Relaxed structures: Cu2HgSnTe4

In Cu2HgSnTe4, one Cu atom in 8 was replaced by Si or Mo. All runs used one cell of 32 atoms, in which the atoms and the lattice relaxed.

Si substituting for Cu in Cu2HgSnTe4 (I-42m), 1 in 8, relaxed in r2SCAN:
{"group": "I-4", "cell": {"a": 8.901, "c": 25.139}, "sites": [["Cu", "2b", 0, 0, 0.5], ["Cu", "2c", 0, 0.5, 0.25], ["Cu", "2d", 0, 0.5, 0.75], ["Cu", "4e", 0, 0, 0.2506], ["Cu", "4f", 0, 0.5, 0.5046], ["Hg", "8g", 0.2312, 0.7475, 0.6323], ["Si", "2a", 0, 0, 0], ["Sn", "8g", 0.2472, 0.2491, 0.6237], ["Te", "8g", 0.0048, 0.7493, 0.3025], ["Te", "8g", 0.0059, 0.7531, 0.5537], ["Te", "8g", 0.007, 0.7506, 0.8024], ["Te", "8g", 0.013, 0.7386, 0.0551]]}

Si substituting for Cu in Cu2HgSnTe4 (I-42m), 1 in 8, relaxed in PBEsol:
{"group": "I-4", "cell": {"a": 8.818, "c": 24.887}, "sites": [["Cu", "2b", 0, 0, 0.5], ["Cu", "2c", 0, 0.5, 0.25], ["Cu", "2d", 0, 0.5, 0.75], ["Cu", "4e", 0, 0, 0.2508], ["Cu", "4f", 0, 0.5, 0.5055], ["Hg", "8g", 0.2355, 0.7476, 0.6321], ["Si", "2a", 0, 0, 0], ["Sn", "8g", 0.2469, 0.2495, 0.6234], ["Te", "8g", 0.0044, 0.7491, 0.3021], ["Te", "8g", 0.0061, 0.7507, 0.8017], ["Te", "8g", 0.0089, 0.7537, 0.5534], ["Te", "8g", 0.0149, 0.7366, 0.0545]]}

Si substituting for Cu in Cu2HgSnTe4 (I-42m), 1 in 8, relaxed in HSE06:
{"group": "I-4", "cell": {"a": 8.951, "c": 25.054}, "sites": [["Cu", "2b", 0, 0, 0.5], ["Cu", "2c", 0, 0.5, 0.25], ["Cu", "2d", 0, 0.5, 0.75], ["Cu", "4e", 0, 0, 0.2478], ["Cu", "4f", 0, 0.5, 0.5034], ["Hg", "8g", 0.2373, 0.7504, 0.6283], ["Si", "2a", 0, 0, 0], ["Sn", "8g", 0.2445, 0.2457, 0.6273], ["Te", "8g", 0.001, 0.7524, 0.3023], ["Te", "8g", 0.0012, 0.2665, 0.0605], ["Te", "8g", 0.0034, 0.248, 0.5548], ["Te", "8g", 0.0042, 0.7487, 0.8048]]}

Mo substituting for Cu in Cu2HgSnTe4 (I-42m), 1 in 8, relaxed in r2SCAN:
{"group": "I-4", "cell": {"a": 8.88, "c": 25.037}, "sites": [["Cu", "2b", 0, 0, 0.5], ["Cu", "2c", 0, 0.5, 0.25], ["Cu", "2d", 0, 0.5, 0.75], ["Cu", "4e", 0, 0, 0.2493], ["Cu", "4f", 0, 0.5, 0.5034], ["Hg", "8g", 0.2337, 0.7472, 0.6284], ["Mo", "2a", 0, 0, 0], ["Sn", "8g", 0.2473, 0.2527, 0.1259], ["Te", "8g", 0.0009, 0.2494, 0.3026], ["Te", "8g", 0.004, 0.7495, 0.8031], ["Te", "8g", 0.005, 0.2484, 0.5537], ["Te", "8g", 0.0092, 0.7476, 0.0536]]}

Mo substituting for Cu in Cu2HgSnTe4 (I-42m), 1 in 8, relaxed in PBEsol:
{"group": "I-4", "cell": {"a": 8.797, "c": 24.825}, "sites": [["Cu", "2b", 0, 0, 0.5], ["Cu", "2c", 0, 0.5, 0.25], ["Cu", "2d", 0, 0.5, 0.75], ["Cu", "4e", 0, 0, 0.2488], ["Cu", "4f", 0, 0.5, 0.503], ["Hg", "8g", 0.2328, 0.7476, 0.6284], ["Mo", "2a", 0, 0, 0], ["Sn", "8g", 0.2464, 0.2534, 0.1258], ["Te", "8g", 0.0027, 0.249, 0.3016], ["Te", "8g", 0.0028, 0.7492, 0.8026], ["Te", "8g", 0.004, 0.2485, 0.5528], ["Te", "8g", 0.0128, 0.7477, 0.0531]]}

Mo substituting for Cu in Cu2HgSnTe4 (I-42m), 1 in 8, relaxed in HSE06:
{"group": "I-4", "cell": {"a": 8.921, "c": 24.907}, "sites": [["Cu", "2b", 0, 0, 0.5], ["Cu", "2c", 0, 0.5, 0.25], ["Cu", "2d", 0, 0.5, 0.75], ["Cu", "4e", 0, 0, 0.2502], ["Cu", "4f", 0, 0.5, 0.5036], ["Hg", "8g", 0.2379, 0.747, 0.6278], ["Mo", "2a", 0, 0, 0], ["Sn", "8g", 0.2488, 0.251, 0.1258], ["Te", "8g", 0.001, 0.7498, 0.3044], ["Te", "8g", 0.0044, 0.7501, 0.8041], ["Te", "8g", 0.0049, 0.7484, 0.0546], ["Te", "8g", 0.0051, 0.2484, 0.555]]}
